Orthorhombic TaMo3Te8 from first principles

TaMo3Te8 was derived from MoSe2 (P63/mmc) by replacing 25% of the Mo by Ta in an ordered pattern, then replacing Se by Te.

r2SCAN+rVV10: meta-GGA DFT (VASP), gave the structure
rev-vdW-DF2: plane-wave DFT (VASP), relaxed for itself
mTASK: meta-GGA DFT (VASP), at the r2SCAN+rVV10 geometry

Computing times, on virtual CPUs of a shared Intel Xeon server
Method | k-points | One run
r2SCAN+rVV10 (VASP) | 8×8×8 | 3.9 min on 16 CPUs
rev-vdW-DF2 (VASP) | 8×8×8 | 2.9 min on 8 CPUs
mTASK (VASP) | 8×8×8 | 5.3 min on 6 CPUs
r2SCAN (VASP) | 8×8×8 | 11 min on 6 CPUs
One run is the wall time to compute the 12-atom cell from scratch, at fixed geometry with those k-points, plus any analysis of its bands, orbitals and charges, which differs between methods.

mTASK is a more strongly nonlocal form of the meta-GGA TASK, made for the gaps of low-dimensional materials. The density of states is a broadened average over interpolated bands, and can be 20% or more from the value at the Fermi level itself.

The crystal is orthorhombic (Imm2). Its primitive cell in extended XYZ format, in Å:
12
Lattice="-1.7941 3.1075 0 -5.3773 -3.1046 0 3.5857 -0.0015 14.0596" pbc="T T T"
Te -0.003 2.07 8.764
Te -1.793 -1.035 8.764
Te -3.572 -2.062 5.384
Te -1.806 1.029 5.277
Te -3.572 -2.062 1.646
Te -1.806 1.029 1.753
Te -0.002 2.071 12.326
Te -1.794 -1.036 12.325
Ta -5.308 -0.993 3.515
Mo -1.856 -1.071 3.515
Mo 1.791 1.034 10.544
Mo -1.795 1.035 10.545

Property | r2SCAN+rVV10 | rev-vdW-DF2 | mTASK
Formation energy (eV/atom) | −0.319 | −0.265 | n/a
Volume per atom (Å³) | 26.10 | 25.54 | n/a
Density of states within 0.4 eV of E_F (states/eV per atom) | 0.34 | 0.39 | 0.29

It has no band gap in r2SCAN+rVV10, and the states at the Fermi level are mainly Mo d, Te p and Ta d.